Relaxed structures: BaRhBiO6

One point defect at a time was put into BaRhBiO6: O vacancy; Bi interstitial. The perfect cell has 27 atoms. Its lattice was held, and the atoms relaxed.

BaRhBiO6 (P312), spin-polarized, relaxed in r2SCAN+rVV10:
{"group": "P312", "cell": {"a": 5.412, "c": 5.671}, "sites": [["Ba", "1a", 0, 0, 0], ["Bi", "1f", "2/3", "1/3", 0.5], ["O", "6l", 0.0233, 0.3973, 0.2986], ["Rh", "1d", "1/3", "2/3", 0.5]]}

A neutral O vacancy in BaRhBiO6 (P312), 27-atom cell, spin-polarized, relaxed in r2SCAN:
26
Lattice="2.7125 4.6982 5.7302 5.425 0 -5.7302 -2.7125 4.6982 -5.7302" pbc="T T T"
O -0.667 4.768 -7.479
O 4.422 7.44 -7.501
O 4.311 1.703 -7.357
Ba -2.635 4.636 -5.697
Ba 2.441 4.839 -5.562
O 1.072 1.665 -4.06
O 3.573 2.884 -4.08
O 1.114 7.452 -4.126
O 6.162 4.934 -3.959
O 0.43 4.799 -3.929
O 3.853 6.356 -3.871
O 6.316 7.7 -3.796
Bi 5.358 3.183 -2.976
Rh -0.007 6.487 -3.023
Rh 2.768 1.514 -2.939
Bi 0.075 2.993 -2.893
Rh 5.505 6.271 -2.757
Bi 2.808 7.777 -2.733
O 4.348 1.664 -1.847
O 1.86 2.83 -1.78
O 4.766 4.746 -1.724
O 1.528 6.415 -1.747
O 4.544 7.581 -1.591
Ba 2.77 4.685 -0.057
O 1.112 1.931 1.537
O 6.077 4.769 1.724

A neutral O vacancy in BaRhBiO6 (P312), 27-atom cell, spin-polarized, relaxed in PBEsol:
26
Lattice="2.7119 4.6972 5.669 5.4238 0 -5.669 -2.7119 4.6972 -5.669" pbc="T T T"
O -0.678 4.806 -7.403
O 4.438 7.431 -7.442
O 4.298 1.625 -7.24
Ba 2.396 4.832 -5.492
O 1.119 7.433 -4.157
O 1.075 1.685 -3.954
O 3.538 2.896 -4.045
O 0.382 4.813 -3.92
O 6.224 4.923 -3.888
O 3.889 6.322 -3.854
O 6.295 7.687 -3.703
Bi 5.345 3.184 -2.972
Rh -0.01 6.489 -3.038
Rh 2.749 1.524 -2.889
Bi 2.82 7.793 -2.755
Bi 0.072 3.018 -2.743
Rh 5.483 6.263 -2.707
O 4.385 1.606 -1.868
O 1.503 6.406 -1.777
O 1.951 2.868 -1.72
O 4.722 4.766 -1.714
O 4.545 7.567 -1.552
Ba 2.766 4.747 -0.033
Ba 0.087 9.307 0.061
O 1.124 1.924 1.477
O 6.083 4.78 1.672

A neutral O vacancy in BaRhBiO6 (P312), 27-atom cell, spin-polarized, relaxed in r2SCAN+rVV10:
26
Lattice="2.706 4.687 5.6711 5.4121 0 -5.6711 -2.706 4.687 -5.6711" pbc="T T T"
O 3.588 3.072 -9.22
O 4.395 7.483 -7.518
O -0.6 4.765 -7.349
O 4.239 1.526 -7.207
Ba 2.346 4.862 -5.529
O 1.152 7.412 -4.152
O 3.522 2.86 -4.126
O 6.151 4.961 -3.987
O 3.892 6.4 -3.88
O 0.986 1.733 -3.85
O 0.407 4.766 -3.843
Bi 5.353 3.17 -3.094
Rh -0.007 6.479 -3.053
Rh 2.762 1.54 -2.911
Rh 5.482 6.231 -2.692
Bi 2.803 7.774 -2.724
Bi 0.071 3.049 -2.599
O 4.445 1.595 -1.976
O 4.666 4.676 -1.827
O 2.039 2.823 -1.687
O 1.489 6.431 -1.739
O 4.455 7.471 -1.483
Ba 2.868 4.811 -0.004
Ba 0.107 9.145 0.072
O 1.143 1.938 1.381
O 5.972 4.76 1.641

A neutral Bi interstitial in BaRhBiO6 (P312), 27-atom cell, spin-polarized, relaxed in r2SCAN:
28
Lattice="2.7125 4.6982 5.7302 5.425 0 -5.7302 -2.7125 4.6982 -5.7302" pbc="T T T"
Ba 2.616 4.753 -11.042
O 4.334 1.589 -7.477
O 4.498 7.825 -7.478
Ba 2.616 4.754 -5.73
O 3.799 6.424 -4.051
O 3.469 2.895 -4.05
O 6.216 4.848 -3.983
O 0.578 4.944 -4.05
Rh 2.556 1.588 -2.865
Bi 5.161 3.091 -2.866
Bi -0.097 3.381 -2.865
Rh 5.387 6.286 -2.865
Rh -0.097 6.389 -2.865
Bi 2.783 7.79 -2.865
O 1.633 2.949 -1.805
O 4.67 4.805 -1.805
O 1.544 6.508 -1.805
O 1.727 0.15 -1.747
O 4.145 1.725 -1.68
O -0.773 4.944 -1.68
O 4.474 7.592 -1.68
Ba 2.616 4.754 -0.418
O 3.446 3.127 1.747
O 3.609 6.287 1.748
O 0.975 1.81 1.805
O 5.986 4.806 1.805
O 0.886 7.647 1.805
Bi 2.615 4.754 2.865

A neutral Bi interstitial in BaRhBiO6 (P312), 27-atom cell, spin-polarized, relaxed in PBEsol:
28
Lattice="2.7119 4.6972 5.669 5.4238 0 -5.669 -2.7119 4.6972 -5.669" pbc="T T T"
Ba 2.615 4.752 -10.918
O 4.513 7.794 -7.381
Ba 2.615 4.753 -5.669
O 3.448 2.897 -4.014
O 6.197 4.876 -3.957
O 0.591 4.959 -4.014
O 3.806 6.403 -4.015
Rh 2.557 1.588 -2.835
Bi 5.16 3.091 -2.835
Bi -0.097 3.381 -2.834
Rh 5.385 6.285 -2.835
Rh -0.097 6.386 -2.834
Bi 2.782 7.788 -2.835
O 1.665 2.949 -1.781
O 4.652 4.832 -1.781
O 1.528 6.478 -1.781
O 1.745 0.179 -1.712
O 4.136 1.706 -1.655
O -0.784 4.96 -1.655
O 7.011 6.286 -1.712
O 4.493 7.594 -1.654
Ba 2.616 4.753 -0.42
O 3.429 3.096 1.712
O 3.643 6.287 1.712
O 0.99 1.781 1.781
O 6.001 4.832 1.781
O 0.854 7.647 1.781
Bi 2.615 4.753 2.835

A neutral Bi interstitial in BaRhBiO6 (P312), 27-atom cell, spin-polarized, relaxed in r2SCAN+rVV10:
28
Lattice="2.706 4.687 5.6711 5.4121 0 -5.6711 -2.706 4.687 -5.6711" pbc="T T T"
Ba 2.609 4.742 -10.926
O 4.325 1.59 -7.388
O 4.482 7.805 -7.389
Ba 2.609 4.743 -5.671
O 3.459 2.891 -4.016
O 6.198 4.834 -3.954
O 0.579 4.932 -4.017
O 3.789 6.407 -4.017
Rh 2.549 1.584 -2.835
Bi 5.151 3.086 -2.836
Bi -0.097 3.37 -2.835
Rh 5.376 6.27 -2.836
Rh -0.097 6.374 -2.836
Bi 2.773 7.773 -2.836
O 1.622 2.932 -1.767
O 4.672 4.793 -1.767
O 1.535 6.503 -1.768
O 1.728 0.147 -1.717
O 4.136 1.719 -1.654
O -0.774 4.933 -1.655
O 4.464 7.576 -1.654
Ba 2.61 4.743 -0.416
O 3.443 3.117 1.717
O 3.6 6.277 1.718
O 0.978 1.816 1.767
O 5.959 4.793 1.768
O 0.892 7.618 1.767
Bi 2.61 4.743 2.836
